Orthorhombic BeHg4Se3S2 from first principles

This crystal was modelled from BeZn4Se3Te2 (Imm2; itself made from ZnSe by substitution) by replacing Zn by Hg, then replacing Te by S.

Method
VASP relaxed the cell in r2SCAN, with PBE PAW potentials (Be, S, Se, Hg), a 450 eV cutoff, Gaussian smearing of 0.02 eV. That geometry also served for the hybrid HSE06 (VASP). A copy was also relaxed with PBEsol (VASP).

Computing times, on virtual CPUs of a shared Intel Xeon server
Method | k-points | One run
r2SCAN (VASP) | 6×6×6 | 5.8 min on 2 CPUs
PBEsol (VASP) | 6×6×6 | 3.8 min on 1 CPU
HSE06 (VASP) | 4×4×4 | 15 min on 16 CPUs
One run is the wall time to compute the 10-atom cell from scratch, at fixed geometry with those k-points, plus any analysis of its bands, orbitals and charges, which differs between methods. Semilocal runs correct the energies, forces and stresses of HSE06 (VASP) for a coarse k-mesh, and a single run's time leaves them out.

Spin-orbit coupling is left out of the properties listed below, though the crystal holds Hg. The formation energy's elemental references include the S8 molecule. The HSE06 k-mesh is coarse, which can put its gap about 0.1 eV off.

Properties
Property | Method and value
Band gap (eV) | r2SCAN gives 0.00, HSE06 gives 0.36, PBEsol gives 0.00
Formation energy (eV/atom) | r2SCAN gives −0.323, PBEsol gives −0.273
Volume per atom (Å³) | r2SCAN gives 25.38, PBEsol gives 24.82
Highest TO phonon at Γ (cm⁻¹) | PBEsol gives 454

It has no band gap in r2SCAN.

Stability
At 0 K, PBEsol finds a vibration that is very soft or unstable.

Structure
The crystal is orthorhombic (Imm2). Its primitive cell in extended XYZ format, in Å:
10
Lattice="-4.0577 0 0 0 -4.1014 0 -2.0288 -2.0507 15.2483" pbc="T T T"
Be -2.029 -2.051 2.883
Hg -4.058 -4.101 0.352
Hg -4.058 -4.101 12.496
Hg -2.029 -2.051 9.1
Hg -4.058 -4.101 5.702
Se -2.029 -4.101 10.783
Se -4.058 -2.051 7.387
Se -2.029 -4.101 3.981
S -4.058 -2.051 14.033
S -4.058 -2.051 1.903

Be has 2 S at 2.25 and 2 Se at 2.33 Å.